Relaxed structures: GaAl2NP2

In GaAl2NP2, every N atom was replaced by As or Sb. Each began in the structure of GaAl2NP2, and the atoms and the lattice relaxed within its symmetry.

GaAl2NP2 (P3m1), relaxed in PBEsol (VASP):
{"group": "P3m1", "cell": {"a": 3.6, "c": 9.016}, "sites": [["Al", "1b", "1/3", "2/3", 0.97], ["Al", "1c", "2/3", "1/3", 0.335], ["Ga", "1a", 0, 0, 0.6995], ["N", "1a", 0, 0, 0.9182], ["P", "1b", "1/3", "2/3", 0.2311], ["P", "1c", "2/3", "1/3", 0.5961]]}

GaAl2NP2 (P3m1), relaxed in r2SCAN+rVV10 (VASP):
{"group": "P3m1", "cell": {"a": 3.598, "c": 8.998}, "sites": [["Al", "1b", "1/3", "2/3", 0.9708], ["Al", "1c", "2/3", "1/3", 0.3345], ["Ga", "1a", 0, 0, 0.6989], ["N", "1a", 0, 0, 0.9183], ["P", "1b", "1/3", "2/3", 0.2318], ["P", "1c", "2/3", "1/3", 0.5957]]}

GaAl2NP2 (P3m1), relaxed in WC (SIESTA):
{"group": "P3m1", "cell": {"a": 3.621, "c": 9.056}, "sites": [["Al", "1b", "1/3", "2/3", 0.9704], ["Al", "1c", "2/3", "1/3", 0.3345], ["Ga", "1a", 0, 0, 0.6992], ["N", "1a", 0, 0, 0.9188], ["P", "1b", "1/3", "2/3", 0.2314], ["P", "1c", "2/3", "1/3", 0.5956]]}

GaAl2AsP2 (P3m1), relaxed in PBE (Quantum ESPRESSO):
{"group": "P3m1", "cell": {"a": 3.948, "c": 9.665}, "sites": [["Al", "1b", "1/3", "2/3", 0.007], ["Al", "1c", "2/3", "1/3", 0.3331], ["As", "1a", 0, 0, 0.9167], ["Ga", "1a", 0, 0, 0.6598], ["P", "1b", "1/3", "2/3", 0.2539], ["P", "1c", "2/3", "1/3", 0.5795]]}

GaAl2AsP2 (P3m1), relaxed in r2SCAN+rVV10 (VASP):
{"group": "P3m1", "cell": {"a": 3.906, "c": 9.565}, "sites": [["Al", "1b", "1/3", "2/3", 0.006], ["Al", "1c", "2/3", "1/3", 0.3334], ["As", "1a", 0, 0, 0.9161], ["Ga", "1a", 0, 0, 0.6605], ["P", "1b", "1/3", "2/3", 0.2535], ["P", "1c", "2/3", "1/3", 0.5805]]}

GaAl2AsP2 (P3m1), relaxed in WC (SIESTA):
{"group": "P3m1", "cell": {"a": 3.934, "c": 9.631}, "sites": [["Al", "1b", "1/3", "2/3", 0.0065], ["Al", "1c", "2/3", "1/3", 0.3333], ["As", "1a", 0, 0, 0.9161], ["Ga", "1a", 0, 0, 0.6601], ["P", "1b", "1/3", "2/3", 0.2538], ["P", "1c", "2/3", "1/3", 0.5802]]}

GaAl2SbP2 (P3m1), relaxed in PBE (Quantum ESPRESSO):
{"group": "P3m1", "cell": {"a": 4.06, "c": 9.976}, "sites": [["Al", "1b", "1/3", "2/3", 0.0227], ["Al", "1c", "2/3", "1/3", 0.3334], ["Ga", "1a", 0, 0, 0.6463], ["P", "1b", "1/3", "2/3", 0.2615], ["P", "1c", "2/3", "1/3", 0.5723], ["Sb", "1a", 0, 0, 0.9138]]}

GaAl2SbP2 (P3m1), relaxed in r2SCAN+rVV10 (VASP):
{"group": "P3m1", "cell": {"a": 4.017, "c": 9.88}, "sites": [["Al", "1b", "1/3", "2/3", 0.0225], ["Al", "1c", "2/3", "1/3", 0.3338], ["Ga", "1a", 0, 0, 0.6465], ["P", "1b", "1/3", "2/3", 0.2617], ["P", "1c", "2/3", "1/3", 0.573], ["Sb", "1a", 0, 0, 0.9126]]}

GaAl2SbP2 (P3m1), relaxed in WC (SIESTA):
{"group": "P3m1", "cell": {"a": 4.043, "c": 9.934}, "sites": [["Al", "1b", "1/3", "2/3", 0.0224], ["Al", "1c", "2/3", "1/3", 0.3335], ["Ga", "1a", 0, 0, 0.6463], ["P", "1b", "1/3", "2/3", 0.2619], ["P", "1c", "2/3", "1/3", 0.5731], ["Sb", "1a", 0, 0, 0.9127]]}
